Relaxed structures: SnSi7Ge8

One point defect at a time was put into SnSi7Ge8: Si vacancy (site 1 of 4); Si vacancy (site 3 of 4); Ge-on-Si antisite (site 4 of 4). The perfect cell has 32 atoms. Its lattice was held, and the atoms relaxed.

A neutral Si vacancy (site 1 of 4) in SnSi7Ge8 (P-42m), 32-atom cell, relaxed in r2SCAN (VASP):
31
Lattice="5.6102 5.6102 0 -5.6102 5.6102 0 0 -5.6102 11.2247" pbc="T T T"
Si 0.036 5.617 0.027
Si 5.574 5.604 0.027
Sn -2.883 2.998 0.101
Sn -2.727 8.223 0.101
Ge -1.393 1.371 1.453
Ge 1.393 4.239 1.453
Ge -4.302 4.523 1.73
Ge -1.308 6.697 1.73
Si 0 2.805 2.781
Si 0 8.415 2.848
Si 2.805 5.61 2.857
Ge 1.331 1.286 4.102
Ge -1.331 4.325 4.102
Ge 4.159 4.141 4.231
Ge 1.452 7.079 4.231
Si 2.772 2.675 5.525
Si -2.772 2.935 5.525
Si -0.051 -0.029 5.59
Si 0.051 5.639 5.59
Ge -1.428 1.472 6.932
Ge 1.428 4.139 6.932
Ge 1.409 -1.386 6.986
Ge 4.201 1.386 6.986
Si -2.805 0 8.32
Si 0 -2.805 8.362
Si 2.805 0 8.413
Si 0 2.805 8.355
Ge -1.306 -1.292 9.724
Ge -4.305 1.292 9.724
Ge 1.345 1.396 9.775
Ge -1.345 4.215 9.775

A neutral Si vacancy (site 1 of 4) in SnSi7Ge8 (P-42m), 32-atom cell, relaxed in PBEsol (GPAW):
31
Lattice="5.6213 5.6213 0 -5.6213 5.6213 0 0 -5.6213 11.2413" pbc="T T T"
Si 0.003 -0.016 0.048
Si -0.003 5.637 0.048
Sn -2.905 3.023 0.114
Sn -2.717 8.22 0.114
Ge -1.389 1.381 1.453
Ge 1.389 4.24 1.453
Ge -4.236 4.596 1.82
Ge -1.385 6.647 1.82
Si 0 2.811 2.808
Si 0 8.432 2.81
Si 2.811 5.621 2.858
Ge 1.391 1.233 4.035
Ge -1.391 4.389 4.035
Ge 4.18 4.142 4.237
Ge 1.441 7.101 4.237
Si 2.775 2.657 5.513
Si -2.775 2.965 5.513
Si -0.031 -0.019 5.58
Si 0.031 5.64 5.58
Ge -1.427 1.484 6.917
Ge 1.427 4.137 6.917
Ge 1.415 -1.382 7.003
Ge 4.207 1.382 7.003
Si -2.811 0 8.303
Si 0 -2.811 8.375
Si 0 2.811 8.362
Si 2.811 0 8.455
Ge -1.321 -1.293 9.736
Ge -4.301 1.293 9.736
Ge 1.332 1.406 9.817
Ge -1.332 4.215 9.817

A neutral Si vacancy (site 3 of 4) in SnSi7Ge8 (P-42m), 32-atom cell, relaxed in r2SCAN (VASP):
{"group": "I-4m2", "cell": {"a": 7.934, "c": 22.449}, "sites": [["Ge", "8i", 0, 0.1985, 0.9352], ["Ge", "8i", 0, 0.2411, 0.4345], ["Ge", "8i", 0, 0.2529, 0.1893], ["Ge", "8i", 0, 0.254, 0.6873], ["Si", "2b", 0, 0, 0.5], ["Si", "2c", 0, 0.5, 0.25], ["Si", "2d", 0, 0.5, 0.75], ["Si", "4e", 0, 0, 0.2511], ["Si", "16j", 0.2471, 0.2475, 0.1262], ["Sn", "4f", 0, 0.5, 0.5064]]}

A neutral Si vacancy (site 3 of 4) in SnSi7Ge8 (P-42m), 32-atom cell, relaxed in PBEsol (GPAW):
{"group": "I-4m2", "cell": {"a": 7.95, "c": 22.483}, "sites": [["Ge", "8i", 0, 0.1884, 0.9411], ["Ge", "8i", 0, 0.2432, 0.4339], ["Ge", "8i", 0, 0.2513, 0.189], ["Ge", "8i", 0, 0.2549, 0.6862], ["Si", "2b", 0, 0, 0.5], ["Si", "2c", 0, 0.5, 0.25], ["Si", "2d", 0, 0.5, 0.75], ["Si", "4e", 0, 0, 0.2521], ["Si", "16j", 0.2425, 0.2463, 0.8754], ["Sn", "4f", 0, 0.5, 0.5083]]}

A neutral Ge-on-Si antisite (site 4 of 4) in SnSi7Ge8 (P-42m), 32-atom cell, relaxed in r2SCAN (VASP):
{"group": "I-4m2", "cell": {"a": 7.934, "c": 22.449}, "sites": [["Ge", "2d", 0, 0.5, 0.75], ["Ge", "8i", 0, 0.2354, 0.933], ["Ge", "8i", 0, 0.2369, 0.4337], ["Ge", "8i", 0, 0.249, 0.6877], ["Ge", "8i", 0, 0.2527, 0.1889], ["Si", "2a", 0, 0, 0], ["Si", "2b", 0, 0, 0.5], ["Si", "2c", 0, 0.5, 0.25], ["Si", "4e", 0, 0, 0.2501], ["Si", "16j", 0.2491, 0.2507, 0.1272], ["Sn", "4f", 0, 0.5, 0.5007]]}

A neutral Ge-on-Si antisite (site 4 of 4) in SnSi7Ge8 (P-42m), 32-atom cell, relaxed in PBEsol (GPAW):
{"group": "I-4m2", "cell": {"a": 7.95, "c": 22.483}, "sites": [["Ge", "2c", 0, 0.5, 0.25], ["Ge", "8i", 0, 0.2358, 0.4331], ["Ge", "8i", 0, 0.2374, 0.9339], ["Ge", "8i", 0, 0.2489, 0.1876], ["Ge", "8i", 0, 0.2525, 0.6889], ["Si", "2a", 0, 0, 0], ["Si", "2b", 0, 0, 0.5], ["Si", "2d", 0, 0.5, 0.75], ["Si", "4e", 0, 0, 0.2499], ["Si", "16j", 0.2491, 0.2507, 0.6272], ["Sn", "4f", 0, 0.5, 0.0008]]}
